Relaxed structures: In2Al5P6As

In In2Al5P6As, every P atom was replaced by N or Sb. Each began in the structure of In2Al5P6As, and the atoms and the lattice relaxed within its symmetry.

In2Al5P6As (R3m), relaxed in r2SCAN (VASP):
{"group": "R3m", "cell": {"a": 3.975, "c": 68.239}, "sites": [["Al", "3a", 0, 0, 0.1421], ["Al", "3a", 0, 0, 0.2872], ["Al", "3a", 0, 0, 0.4298], ["Al", "3a", 0, 0, 0.8545], ["Al", "3a", 0, 0, 0.9996], ["As", "3a", 0, 0, 0.5333], ["In", "3a", 0, 0, 0.5719], ["In", "3a", 0, 0, 0.7144], ["P", "3a", 0, 0, 0.1074], ["P", "3a", 0, 0, 0.2528], ["P", "3a", 0, 0, 0.3954], ["P", "3a", 0, 0, 0.677], ["P", "3a", 0, 0, 0.8198], ["P", "3a", 0, 0, 0.9648]]}

In2Al5P6As (R3m), relaxed in LAK (VASP):
{"group": "R3m", "cell": {"a": 4.006, "c": 68.825}, "sites": [["Al", "3a", 0, 0, 0.1419], ["Al", "3a", 0, 0, 0.2874], ["Al", "3a", 0, 0, 0.4298], ["Al", "3a", 0, 0, 0.8542], ["Al", "3a", 0, 0, 0.9996], ["As", "3a", 0, 0, 0.5331], ["In", "3a", 0, 0, 0.572], ["In", "3a", 0, 0, 0.7147], ["P", "3a", 0, 0, 0.1073], ["P", "3a", 0, 0, 0.253], ["P", "3a", 0, 0, 0.3956], ["P", "3a", 0, 0, 0.6771], ["P", "3a", 0, 0, 0.8195], ["P", "3a", 0, 0, 0.965]]}

In2Al5N6As (R3m), relaxed in PBEsol (VASP):
{"group": "R3m", "cell": {"a": 3.296, "c": 58.921}, "sites": [["Al", "3a", 0, 0, 0.1556], ["Al", "3a", 0, 0, 0.5725], ["Al", "3a", 0, 0, 0.7073], ["Al", "3a", 0, 0, 0.8639], ["Al", "3a", 0, 0, 0.9987], ["As", "3a", 0, 0, 0.4656], ["In", "3a", 0, 0, 0.2857], ["In", "3a", 0, 0, 0.4207], ["N", "3a", 0, 0, 0.0309], ["N", "3a", 0, 0, 0.1874], ["N", "3a", 0, 0, 0.3226], ["N", "3a", 0, 0, 0.604], ["N", "3a", 0, 0, 0.7391], ["N", "3a", 0, 0, 0.8958]]}

In2Al5Sb6As (R3m), relaxed in PBEsol (VASP):
{"group": "R3m", "cell": {"a": 4.386, "c": 75.252}, "sites": [["Al", "3a", 0, 0, 0.0013], ["Al", "3a", 0, 0, 0.1417], ["Al", "3a", 0, 0, 0.5693], ["Al", "3a", 0, 0, 0.7151], ["Al", "3a", 0, 0, 0.8556], ["As", "3a", 0, 0, 0.4666], ["In", "3a", 0, 0, 0.2857], ["In", "3a", 0, 0, 0.4315], ["Sb", "3a", 0, 0, 0.0368], ["Sb", "3a", 0, 0, 0.1773], ["Sb", "3a", 0, 0, 0.323], ["Sb", "3a", 0, 0, 0.6047], ["Sb", "3a", 0, 0, 0.7504], ["Sb", "3a", 0, 0, 0.8911]]}

In2Al5Sb6As (R3m), relaxed in LAK (VASP):
{"group": "R3m", "cell": {"a": 4.463, "c": 76.752}, "sites": [["Al", "3a", 0, 0, 0.0013], ["Al", "3a", 0, 0, 0.1422], ["Al", "3a", 0, 0, 0.5692], ["Al", "3a", 0, 0, 0.7151], ["Al", "3a", 0, 0, 0.8557], ["As", "3a", 0, 0, 0.4666], ["In", "3a", 0, 0, 0.2854], ["In", "3a", 0, 0, 0.4315], ["Sb", "3a", 0, 0, 0.0368], ["Sb", "3a", 0, 0, 0.1775], ["Sb", "3a", 0, 0, 0.3231], ["Sb", "3a", 0, 0, 0.6043], ["Sb", "3a", 0, 0, 0.7503], ["Sb", "3a", 0, 0, 0.891]]}
